Relaxed structures: Mg6HgSn

In Mg6HgSn, every Hg atom was replaced by Zn, Ga, Cd or In. Each began in the structure of Mg6HgSn, and the atoms and the lattice relaxed within its symmetry.

Mg6ZnSn (P4/mmm), held on the lattice of Mg6HgSn, relaxed in PBE (VASP):
{"group": "P4/mmm", "cell": {"a": 4.435, "c": 9.003}, "sites": [["Mg", "1c", 0.5, 0.5, 0], ["Mg", "1d", 0.5, 0.5, 0.5], ["Mg", "4i", 0, 0.5, 0.2597], ["Sn", "1a", 0, 0, 0], ["Zn", "1b", 0, 0, 0.5]]}
